Relaxed structures: YSc3In2N6

One point defect at a time was put into YSc3In2N6: N vacancy (next to 4 In and 2 Sc); Sc vacancy (site 1 of 2); Sc-on-In antisite. The perfect cell has 24 atoms. Its lattice was held, and the atoms relaxed.

YSc3In2N6 (P2/m), relaxed in r2SCAN (VASP):
{"group": "P2/m", "cell": {"a": 5.702, "b": 3.276, "c": 7.98, "beta": 90.23}, "sites": [["In", "2n", 0.3316, 0.5, 0.8339], ["N", "1b", 0, 0.5, 0], ["N", "1d", 0.5, 0, 0], ["N", "2m", 0.1534, 0, 0.6645], ["N", "2n", 0.315, 0.5, 0.3292], ["Sc", "1f", 0, 0.5, 0.5], ["Sc", "2m", 0.1623, 0, 0.1645], ["Y", "1g", 0.5, 0, 0.5]]}

A neutral N vacancy (next to 4 In and 2 Sc) in YSc3In2N6 (P2/m), 24-atom cell, relaxed in r2SCAN (VASP):
{"group": "C2/m", "cell": {"a": 11.403, "b": 6.552, "c": 9.789, "beta": 125.39}, "sites": [["In", "8j", 0.0003, 0.2438, 0.1627], ["N", "2b", 0, 0.5, 0], ["N", "4e", 0.25, 0.25, 0], ["N", "4i", 0.0052, 0.5, 0.6678], ["N", "4i", 0.0053, 0, 0.6605], ["N", "8j", 0.2423, 0.2521, 0.6715], ["Sc", "4h", 0, 0.2468, 0.5], ["Sc", "4i", 0.2351, 0.5, 0.8276], ["Sc", "4i", 0.2487, 0, 0.8357], ["Y", "4i", 0.2491, 0.5, 0.4995]]}

A neutral N vacancy (next to 4 In and 2 Sc) in YSc3In2N6 (P2/m), 24-atom cell, relaxed in PBEsol (VASP):
{"group": "C2/m", "cell": {"a": 11.341, "b": 6.511, "c": 9.719, "beta": 125.39}, "sites": [["In", "8j", 0.0009, 0.2441, 0.1644], ["N", "2b", 0, 0.5, 0], ["N", "4e", 0.25, 0.25, 0], ["N", "4i", 0.0051, 0.5, 0.6669], ["N", "4i", 0.0056, 0, 0.6602], ["N", "8j", 0.2421, 0.2522, 0.6719], ["Sc", "4h", 0, 0.2471, 0.5], ["Sc", "4i", 0.2346, 0.5, 0.8274], ["Sc", "4i", 0.2488, 0, 0.8358], ["Y", "4i", 0.2493, 0.5, 0.4996]]}

A neutral Sc vacancy (site 1 of 2) in YSc3In2N6 (P2/m), 24-atom cell, spin-polarized, relaxed in r2SCAN (VASP):
23
Lattice="0 -6.5521 0 5.7016 -3.2761 -0.0114 -0.016 3.2761 7.9796" pbc="T T T"
N 0.068 -4.811 0.089
N 2.709 -3.276 0.066
N 0.068 -1.742 0.089
In 3.828 -8.211 1.243
In 3.828 -4.893 1.243
Sc 0.885 0 1.258
Sc 0.889 -3.276 1.381
N 1.793 -4.943 2.646
N 4.821 -3.276 2.625
N 1.793 -1.609 2.646
N 4.809 -6.552 2.707
Y 2.859 -3.276 3.896
Sc -0.005 -1.648 4.035
Sc -0.005 1.648 4.035
Y 2.887 0 4.05
N 0.949 -3.276 5.211
N 3.862 -4.786 5.27
N 3.862 -1.767 5.27
N 0.875 0 5.318
In 1.848 -1.65 6.647
In 1.848 1.65 6.647
Sc 4.774 -3.276 6.666
N 2.829 -3.276 7.965

A neutral Sc vacancy (site 1 of 2) in YSc3In2N6 (P2/m), 24-atom cell, spin-polarized, relaxed in PBEsol (VASP) (doubtful):
23
Lattice="0 -6.511 0 5.6704 -3.2555 -0.0149 -0.0209 3.2555 7.9237" pbc="T T T"
N 0.071 -4.777 0.092
N 2.686 -3.255 0.082
N 0.071 -1.734 0.092
In 3.813 -8.169 1.228
In 3.813 -4.853 1.228
Sc 0.883 0 1.244
Sc 0.888 -3.255 1.358
N 1.762 -4.921 2.62
N 4.817 -3.255 2.607
N 1.762 -1.59 2.62
N 4.786 -6.511 2.7
Y 2.847 -3.255 3.864
Sc 5.656 -4.907 4.017
Sc 5.656 -1.604 4.017
Y 2.873 0 4.041
N 3.839 -4.76 5.222
N 0.953 -3.255 5.163
N 3.839 -1.751 5.222
N 0.851 0 5.273
In 1.84 -4.869 6.584
Sc 4.723 -3.255 6.606
In 1.84 -1.642 6.584
N 2.812 -3.255 7.909

A neutral Sc-on-In antisite in YSc3In2N6 (P2/m), 24-atom cell, relaxed in r2SCAN (VASP):
24
Lattice="0 -6.5521 0 5.7016 -3.2761 -0.0114 -0.016 3.2761 7.9796" pbc="T T T"
N 2.859 -6.533 0.013
N 5.636 -4.914 0.029
N 2.859 -3.295 0.013
In 3.818 -8.19 1.334
Sc 3.801 -4.914 1.262
Sc 0.923 -3.279 1.317
Sc 0.923 0.003 1.317
N 4.81 -6.513 2.65
N 1.843 -4.914 2.586
N 4.81 -3.315 2.65
N 1.798 -1.638 2.625
Y 2.842 -6.549 3.988
Sc 5.684 -4.914 3.955
Y 2.842 -3.279 3.988
Sc 5.693 -1.638 3.985
N 0.867 -3.286 5.308
N 3.903 -1.638 5.331
N 0.867 0.01 5.308
N 3.897 -4.914 5.356
In 1.879 -1.638 6.649
Sc 4.766 -6.542 6.651
Sc 4.766 -3.286 6.651
In 1.877 1.638 6.686
N 5.684 -4.914 7.965

A neutral Sc-on-In antisite in YSc3In2N6 (P2/m), 24-atom cell, relaxed in PBEsol (VASP):
24
Lattice="0 -6.511 0 5.6704 -3.2555 -0.0149 -0.0209 3.2555 7.9237" pbc="T T T"
N 2.844 -6.49 0.014
N 5.595 -4.883 0.03
N 2.844 -3.276 0.014
In 3.797 -8.139 1.334
Sc 3.776 -4.883 1.251
Sc 0.915 -3.258 1.306
Sc 0.915 0.003 1.306
N 4.785 -6.466 2.633
N 1.829 -4.883 2.564
N 4.785 -3.3 2.633
N 1.779 -1.628 2.61
Sc 5.649 -4.883 3.921
Y 2.824 -6.507 3.959
Y 2.824 -3.259 3.959
Sc -0.011 1.628 3.968
N 3.882 -4.883 5.314
N 0.854 -3.268 5.264
N 3.889 -1.628 5.285
N 0.854 0.012 5.264
Sc 4.739 -6.5 6.603
Sc 4.739 -3.266 6.603
In 1.866 -1.628 6.593
In 1.863 1.628 6.637
N 5.648 -4.883 7.905
